Relaxed structures: Be5Fe2Al4

Biaxial strain was applied to Be5Fe2Al4 in the (001) plane. Positive strain is tensile. Indices refer to the conventional cell of the ordered crystal (C2/m). The atoms and the rest of the lattice relaxed, so that the only stress is the imposed one.

Be5Fe2Al4 (C2/m), relaxed in rSCAN (VASP):
{"group": "C2/m", "cell": {"a": 7.485, "b": 4.348, "c": 7.74, "beta": 104.12}, "sites": [["Al", "4i", 0.0509, 0.5, 0.1978], ["Al", "4i", 0.0849, 0, 0.6976], ["Be", "2a", 0, 0, 0], ["Be", "4e", 0.25, 0.25, 0], ["Be", "4f", 0.25, 0.25, 0.5], ["Fe", "4i", 0.2272, 0, 0.2477]]}

Be5Fe2Al4 (C2/m), +1.2% biaxial strain in the (001) plane, relaxed in PBE (VASP):
{"group": "C2/m", "cell": {"a": 7.626, "b": 4.425, "c": 7.768, "beta": 104.52}, "sites": [["Al", "4i", 0.0514, 0.5, 0.1986], ["Al", "4i", 0.084, 0, 0.6966], ["Be", "2a", 0, 0, 0], ["Be", "4e", 0.25, 0.25, 0], ["Be", "4f", 0.25, 0.25, 0.5], ["Fe", "4i", 0.2275, 0, 0.2472]]}

Be5Fe2Al4 (C2/m), +2.4% biaxial strain in the (001) plane, relaxed in PBE (VASP):
{"group": "C2/m", "cell": {"a": 7.716, "b": 4.477, "c": 7.727, "beta": 104.52}, "sites": [["Al", "4i", 0.0512, 0.5, 0.2008], ["Al", "4i", 0.0856, 0, 0.6978], ["Be", "2a", 0, 0, 0], ["Be", "4e", 0.25, 0.25, 0], ["Be", "4f", 0.25, 0.25, 0.5], ["Fe", "4i", 0.2261, 0, 0.247]]}

Be5Fe2Al4 (C2/m), +2.4% biaxial strain in the (001) plane, relaxed in rSCAN (VASP):
{"group": "C2/m", "cell": {"a": 7.664, "b": 4.453, "c": 7.662, "beta": 104.13}, "sites": [["Al", "4i", 0.0504, 0.5, 0.2022], ["Al", "4i", 0.088, 0, 0.7], ["Be", "2a", 0, 0, 0], ["Be", "4e", 0.25, 0.25, 0], ["Be", "4f", 0.25, 0.25, 0.5], ["Fe", "4i", 0.2244, 0, 0.2473]]}

Be5Fe2Al4 (C2/m), +2.4% biaxial strain in the (001) plane, other dimensions held, relaxed in PBE (VASP):
{"group": "C2/m", "cell": {"a": 7.716, "b": 4.477, "c": 7.822, "beta": 104.87}, "sites": [["Al", "4i", 0.0516, 0.5, 0.1995], ["Al", "4i", 0.0846, 0, 0.6977], ["Be", "2a", 0, 0, 0], ["Be", "4e", 0.25, 0.25, 0], ["Be", "4f", 0.25, 0.25, 0.5], ["Fe", "4i", 0.227, 0, 0.2467]]}
